Zr2TaN3 (Immm)

This crystal was modelled from Zr2NbN3 (Immm; itself made from ZrN by substitution) by replacing Nb by Ta.

The DFT code relaxed the cell in r2SCAN, with the DFT code's soft PAW datasets, plane waves to 500 eV, Gaussian smearing of 0.1 eV. A copy was also relaxed with PBEsol.

Computing times, on virtual CPUs of a shared Intel Xeon server
Method | k-points | One run
r2SCAN | 12×12×12 | 2.3 min on 1 CPU
PBEsol | 12×12×12 | 91 s on 1 CPU
r2SCAN+D3(BJ) | 12×12×12 | 1.8 min on 1 CPU
HSE06 | 10×10×10 | 70 s on 6 CPUs
HISS | 10×10×10 | 59 s on 6 CPUs
One run is the wall time to compute the 6-atom cell from scratch, at fixed geometry with those k-points, plus any analysis of its bands, orbitals and charges, which differs between methods.

The plasma energy is the unscreened one, from the bands' slopes on the Fermi surface, which was sampled on a fine grid of its own, and not on the k-mesh. It is not the plasmon's energy, which is shifted by transitions between bands. Among metals that have been measured, Drude fits to optical data mostly come within 10% of such values for simple and noble metals. They are up to about 40% lower for transition metals and their compounds, and lower still for strongly correlated ones. The mean over directions is a root mean square. Spin-orbit coupling can matter with Ta: in tests on metals with 5d elements, it lowered the plasma energy by 5% typically and 17% at most. The product ρλ of resistivity and mean free path follows from the Fermi surface alone, which was sampled on a fine grid of its own, and not on the k-mesh. It assumes one mean free path λ for all electrons, and gives neither ρ nor λ by itself. The smaller it is, the less resistivity a thin film's or wire's surfaces add. As a guide to real films it is rough: among metals that have been measured, fits to resistivity against thickness match it for some, and are larger for most, at times tenfold. The mean over directions is a harmonic one. Spin-orbit coupling can matter with Ta: in tests on W and Pt, it raised ρλ by 10 to 25%.

The crystal is orthorhombic (Immm). Its primitive cell in JSON:
{"lattice_angstrom": [[-3.189, 0.0, 0.0], [0.0, 4.5209, 0.0], [1.5945, -2.2604, -4.793]], "species": ["N", "N", "N", "Zr", "Zr", "Ta"], "fractional": [[0.6619, 0.6619, 0.3238], [0.0, 0.0, 0.0], [0.3381, 0.3381, 0.6762], [0.6657, 0.1657, 0.3314], [0.3343, 0.8343, 0.6686], [0.0, 0.5, 0.0]]}

Formation energy (eV/atom): r2SCAN gives −1.624, PBEsol gives −1.649
Volume per atom (Å³): r2SCAN gives 11.52, PBEsol gives 11.29
Drude plasma energy (mean over directions), in eV: r2SCAN gives 8.64, PBEsol gives 8.92
Resistivity times mean free path, ρλ (mean over directions), in 10⁻¹⁶ Ω m²: r2SCAN gives 6.46, PBEsol gives 6.01

It has no band gap in r2SCAN, and the states at the Fermi level are mainly Zr d and Ta d. It has none in HSE06 or HISS either.

At 0 K, PBEsol finds an imaginary vibration in a supercell of 384 atoms, which may only come from too few k-points.